Relaxed structures: Al2PAs

Films of Al2PAs with (11-20) faces were cut to different thicknesses. Each has the bulk's composition, and bare surfaces. Indices refer to the conventional cell of the ordered crystal (R3m). On the cubic axes of the simpler crystal in which P and As aren't told apart, (11-20) is of the type {110}. The in-plane lattice was held at the bulk's, and all atoms relaxed.

The (11-20) surface of Al2PAs (R3m), 3.9 Å film, relaxed in PBEsol (GPAW):
8
Lattice="6.8343 0 0 -2.2767 6.4417 0 0 0 14.9707" pbc="T T F"
As -0.946 5.497 6.204
P 3.612 2.282 6.376
Al 3.235 0.153 7.256
Al 5.492 3.341 7.263
Al 6.63 0.12 7.707
Al 2.097 3.374 7.715
P 2.473 5.503 8.595
As 0.193 2.276 8.767

The (11-20) surface of Al2PAs (R3m), 7.9 Å film, relaxed in PBEsol (GPAW):
16
Lattice="6.8343 0 0 -2.2767 6.4417 0 0 0 18.9122" pbc="T T F"
As -1.156 5.66 6.166
P 3.419 2.406 6.379
Al 3.192 0.171 7.031
Al 5.447 3.385 6.982
Al -2.192 6.325 8.298
Al 2.449 3.156 8.39
As 0.124 2.331 8.549
P 2.393 5.554 8.513
P 3.532 2.333 10.399
As -1.015 5.552 10.363
Al 1.311 6.377 10.523
Al -1.054 3.105 10.614
Al 6.585 0.164 11.93
Al 2.053 3.392 11.881
P 2.281 5.627 12.533
As -0.017 2.439 12.746
